Relaxed structures: GaAlBi2

Superlattices of GaAlBi2 and GaAlSb2 were built with (0001) interfaces. Each has n planes of Bi and then n of Sb, and n was varied. Each stands free: its atoms and lattice relaxed, so the two kinds of layer share one in-plane lattice. The two pure crystals are given unstrained, in the same structure.

GaAlBiSb (P3m1), 2 + 2 superlattice, relaxed in PBEsol (VASP):
{"group": "P3m1", "cell": {"a": 4.396, "c": 14.5}, "sites": [["Al", "1a", 0, 0, 0.2557], ["Al", "1a", 0, 0, 0.7442], ["Bi", "1a", 0, 0, 0.9346], ["Bi", "1b", "1/3", "2/3", 0.1891], ["Ga", "1b", "1/3", "2/3", 0.0006], ["Ga", "1b", "1/3", "2/3", 0.5004], ["Sb", "1a", 0, 0, 0.4409], ["Sb", "1b", "1/3", "2/3", 0.6844]]}

GaAlBiSb (P3m1), 3 + 3 superlattice, relaxed in PBEsol (VASP):
{"group": "P3m1", "cell": {"a": 4.396, "c": 21.768}, "sites": [["Al", "1a", 0, 0, 0.1726], ["Al", "1a", 0, 0, 0.4981], ["Al", "1a", 0, 0, 0.8314], ["Bi", "1a", 0, 0, 0.9582], ["Bi", "1b", "1/3", "2/3", 0.128], ["Bi", "1b", "1/3", "2/3", 0.7871], ["Ga", "1b", "1/3", "2/3", 0.0025], ["Ga", "1b", "1/3", "2/3", 0.3356], ["Ga", "1b", "1/3", "2/3", 0.6612], ["Sb", "1a", 0, 0, 0.2958], ["Sb", "1a", 0, 0, 0.6216], ["Sb", "1b", "1/3", "2/3", 0.458]]}

GaAlBiSb (P3m1), 4 + 4 superlattice, relaxed in PBEsol (VASP):
{"group": "P3m1", "cell": {"a": 4.399, "c": 28.982}, "sites": [["Al", "1a", 0, 0, 0.1308], ["Al", "1a", 0, 0, 0.375], ["Al", "1a", 0, 0, 0.6192], ["Al", "1a", 0, 0, 0.875], ["Bi", "1a", 0, 0, 0.7144], ["Bi", "1a", 0, 0, 0.9701], ["Bi", "1b", "1/3", "2/3", 0.0975], ["Bi", "1b", "1/3", "2/3", 0.8417], ["Ga", "1b", "1/3", "2/3", 0.0033], ["Ga", "1b", "1/3", "2/3", 0.2531], ["Ga", "1b", "1/3", "2/3", 0.4973], ["Ga", "1b", "1/3", "2/3", 0.7474], ["Sb", "1a", 0, 0, 0.2233], ["Sb", "1a", 0, 0, 0.4677], ["Sb", "1b", "1/3", "2/3", 0.345], ["Sb", "1b", "1/3", "2/3", 0.5893]]}
